Relaxed structures: SnSi3

A uniaxial stress strained SnSi3 along [100]. Positive strain is tensile. The atoms and the rest of the lattice relaxed, so that the only stress is the imposed one.

SnSi3 (P-4m2), relaxed in PW91 (GPAW):
{"group": "P-4m2", "cell": {"a": 4.06, "c": 5.787}, "sites": [["Si", "1b", 0.5, 0.5, 0], ["Si", "2g", 0, 0.5, 0.7749], ["Sn", "1d", 0, 0, 0.5]]}

SnSi3 (P-4m2), relaxed in TPSS (VASP):
{"group": "P-4m2", "cell": {"a": 4.048, "c": 5.781}, "sites": [["Si", "1b", 0.5, 0.5, 0], ["Si", "2g", 0, 0.5, 0.7761], ["Sn", "1d", 0, 0, 0.5]]}

SnSi3 (P-4m2), -0.8% uniaxial strain along [100], relaxed in r2SCAN (VASP):
{"group": "Pmm2", "cell": {"a": 4.001, "b": 4.034, "c": 5.768}, "sites": [["Si", "1b", 0, 0.5, 0.7741], ["Si", "1c", 0.5, 0, 0.2248], ["Si", "1d", 0.5, 0.5, 0.0004], ["Sn", "1a", 0, 0, 0.5007]]}

SnSi3 (P-4m2), -0.8% uniaxial strain along [100], relaxed in PBEsol (Quantum ESPRESSO):
{"group": "Pmm2", "cell": {"a": 3.992, "b": 4.026, "c": 5.746}, "sites": [["Si", "1b", 0, 0.5, 0.7743], ["Si", "1c", 0.5, 0, 0.2245], ["Si", "1d", 0.5, 0.5, 0.0005], ["Sn", "1a", 0, 0, 0.5007]]}

SnSi3 (P-4m2), -0.8% uniaxial strain along [100], relaxed in PW91 (GPAW):
{"group": "Pmm2", "cell": {"a": 4.028, "b": 4.062, "c": 5.804}, "sites": [["Si", "1b", 0, 0.5, 0.7744], ["Si", "1c", 0.5, 0, 0.2245], ["Si", "1d", 0.5, 0.5, 0.0004], ["Sn", "1a", 0, 0, 0.5007]]}

SnSi3 (P-4m2), -0.8% uniaxial strain along [100], relaxed in TPSS (VASP):
{"group": "Pmm2", "cell": {"a": 4.016, "b": 4.05, "c": 5.799}, "sites": [["Si", "1b", 0, 0.5, 0.7756], ["Si", "1c", 0.5, 0, 0.2233], ["Si", "1d", 0.5, 0.5, 0.0004], ["Sn", "1a", 0, 0, 0.5007]]}

SnSi3 (P-4m2), -1.6% uniaxial strain along [100], relaxed in r2SCAN (VASP):
{"group": "Pmm2", "cell": {"a": 3.969, "b": 4.036, "c": 5.785}, "sites": [["Si", "1b", 0, 0.5, 0.7736], ["Si", "1c", 0.5, 0, 0.2242], ["Si", "1d", 0.5, 0.5, 0.0009], ["Sn", "1a", 0, 0, 0.5013]]}

SnSi3 (P-4m2), -1.6% uniaxial strain along [100], relaxed in PBEsol (Quantum ESPRESSO):
{"group": "Pmm2", "cell": {"a": 3.96, "b": 4.028, "c": 5.764}, "sites": [["Si", "1b", 0, 0.5, 0.7738], ["Si", "1c", 0.5, 0, 0.2238], ["Si", "1d", 0.5, 0.5, 0.001], ["Sn", "1a", 0, 0, 0.5014]]}

SnSi3 (P-4m2), -1.6% uniaxial strain along [100], relaxed in PW91 (GPAW):
{"group": "Pmm2", "cell": {"a": 3.996, "b": 4.063, "c": 5.821}, "sites": [["Si", "1b", 0, 0.5, 0.7738], ["Si", "1c", 0.5, 0, 0.224], ["Si", "1d", 0.5, 0.5, 0.0009], ["Sn", "1a", 0, 0, 0.5013]]}

SnSi3 (P-4m2), -1.6% uniaxial strain along [100], relaxed in TPSS (VASP):
{"group": "Pmm2", "cell": {"a": 3.984, "b": 4.051, "c": 5.816}, "sites": [["Si", "1b", 0, 0.5, 0.775], ["Si", "1c", 0.5, 0, 0.2227], ["Si", "1d", 0.5, 0.5, 0.0009], ["Sn", "1a", 0, 0, 0.5014]]}

SnSi3 (P-4m2), -2.4% uniaxial strain along [100], relaxed in r2SCAN (VASP):
{"group": "Pmm2", "cell": {"a": 3.936, "b": 4.038, "c": 5.801}, "sites": [["Si", "1b", 0, 0.5, 0.7731], ["Si", "1c", 0.5, 0, 0.2236], ["Si", "1d", 0.5, 0.5, 0.0013], ["Sn", "1a", 0, 0, 0.502]]}

SnSi3 (P-4m2), -2.4% uniaxial strain along [100], relaxed in PBEsol (Quantum ESPRESSO):
{"group": "Pmm2", "cell": {"a": 3.928, "b": 4.03, "c": 5.783}, "sites": [["Si", "1b", 0, 0.5, 0.7732], ["Si", "1c", 0.5, 0, 0.223], ["Si", "1d", 0.5, 0.5, 0.0016], ["Sn", "1a", 0, 0, 0.5022]]}

SnSi3 (P-4m2), -2.4% uniaxial strain along [100], relaxed in PW91 (GPAW):
{"group": "Pmm2", "cell": {"a": 3.963, "b": 4.065, "c": 5.838}, "sites": [["Si", "1b", 0, 0.5, 0.7733], ["Si", "1c", 0.5, 0, 0.2234], ["Si", "1d", 0.5, 0.5, 0.0013], ["Sn", "1a", 0, 0, 0.502]]}

SnSi3 (P-4m2), -2.4% uniaxial strain along [100], relaxed in TPSS (VASP):
{"group": "Pmm2", "cell": {"a": 3.951, "b": 4.053, "c": 5.833}, "sites": [["Si", "1b", 0, 0.5, 0.7745], ["Si", "1c", 0.5, 0, 0.2221], ["Si", "1d", 0.5, 0.5, 0.0013], ["Sn", "1a", 0, 0, 0.5021]]}

SnSi3 (P-4m2), -2.4% uniaxial strain along [100], other dimensions held, relaxed in r2SCAN (VASP):
{"group": "Pmm2", "cell": {"a": 3.936, "b": 4.033, "c": 5.751}, "sites": [["Si", "1b", 0, 0.5, 0.7733], ["Si", "1c", 0.5, 0, 0.2234], ["Si", "1d", 0.5, 0.5, 0.0013], ["Sn", "1a", 0, 0, 0.502]]}

SnSi3 (P-4m2), -2.4% uniaxial strain along [100], other dimensions held, relaxed in PBEsol (Quantum ESPRESSO):
{"group": "Pmm2", "cell": {"a": 3.928, "b": 4.025, "c": 5.728}, "sites": [["Si", "1b", 0, 0.5, 0.7734], ["Si", "1c", 0.5, 0, 0.223], ["Si", "1d", 0.5, 0.5, 0.0015], ["Sn", "1a", 0, 0, 0.5021]]}

SnSi3 (P-4m2), -2.4% uniaxial strain along [100], other dimensions held, relaxed in PW91 (GPAW):
{"group": "Pmm2", "cell": {"a": 3.963, "b": 4.06, "c": 5.787}, "sites": [["Si", "1b", 0, 0.5, 0.7735], ["Si", "1c", 0.5, 0, 0.2232], ["Si", "1d", 0.5, 0.5, 0.0013], ["Sn", "1a", 0, 0, 0.502]]}

SnSi3 (P-4m2), -2.4% uniaxial strain along [100], other dimensions held, relaxed in TPSS (VASP):
{"group": "Pmm2", "cell": {"a": 3.951, "b": 4.048, "c": 5.781}, "sites": [["Si", "1b", 0, 0.5, 0.7747], ["Si", "1c", 0.5, 0, 0.2219], ["Si", "1d", 0.5, 0.5, 0.0014], ["Sn", "1a", 0, 0, 0.502]]}
